Relaxed structures: Ba2ZrHfO6

In Ba2ZrHfO6, a fraction x of the Ba atoms was replaced by Ca. Every composition used one cell of 10 atoms with 2 of these sites, and the atoms and the lattice relaxed.

Ba2ZrHfO6 (Fm-3m), relaxed in PBEsol (VASP):
{"group": "Fm-3m", "cell": {"a": 8.328}, "sites": [["Ba", "8c", 0.25, 0.25, 0.25], ["Hf", "4a", 0, 0, 0], ["O", "24e", 0, 0, 0.2488], ["Zr", "4b", 0, 0, 0.5]]}

Ba2ZrHfO6 (Fm-3m), relaxed in optB88-vdW (CP2K):
{"group": "Fm-3m", "cell": {"a": 8.407}, "sites": [["Ba", "8c", 0.25, 0.25, 0.25], ["Hf", "4a", 0, 0, 0], ["O", "24e", 0, 0, 0.2479], ["Zr", "4b", 0, 0, 0.5]]}

BaCaZrHfO6 (F-43m), unstable to distortion according to a learned potential, relaxed in PBEsol (VASP):
{"group": "F-43m", "cell": {"a": 8.249}, "sites": [["Ba", "4c", 0.25, 0.25, 0.25], ["Ca", "4d", 0.25, 0.25, 0.75], ["Hf", "4a", 0, 0, 0], ["O", "24f", 0, 0, 0.2488], ["Zr", "4b", 0, 0, 0.5]]}

BaCaZrHfO6 (F-43m), unstable to distortion according to a learned potential, relaxed in optB88-vdW (CP2K):
{"group": "F-43m", "cell": {"a": 8.313}, "sites": [["Ba", "4c", 0.25, 0.25, 0.25], ["Ca", "4d", 0.25, 0.25, 0.75], ["Hf", "4a", 0, 0, 0], ["O", "24f", 0, 0, 0.248], ["Zr", "4b", 0, 0, 0.5]]}

Ca2ZrHfO6 (Fm-3m), unstable to distortion according to a learned potential, relaxed in PBEsol (VASP):
{"group": "Fm-3m", "cell": {"a": 8.163}, "sites": [["Ca", "8c", 0.25, 0.25, 0.25], ["Hf", "4a", 0, 0, 0], ["O", "24e", 0, 0, 0.2489], ["Zr", "4b", 0, 0, 0.5]]}

Ca2ZrHfO6 (Fm-3m), unstable to distortion according to a learned potential, relaxed in optB88-vdW (CP2K):
{"group": "Fm-3m", "cell": {"a": 8.207}, "sites": [["Ca", "8c", 0.25, 0.25, 0.25], ["Hf", "4a", 0, 0, 0], ["O", "24e", 0, 0, 0.248], ["Zr", "4b", 0, 0, 0.5]]}
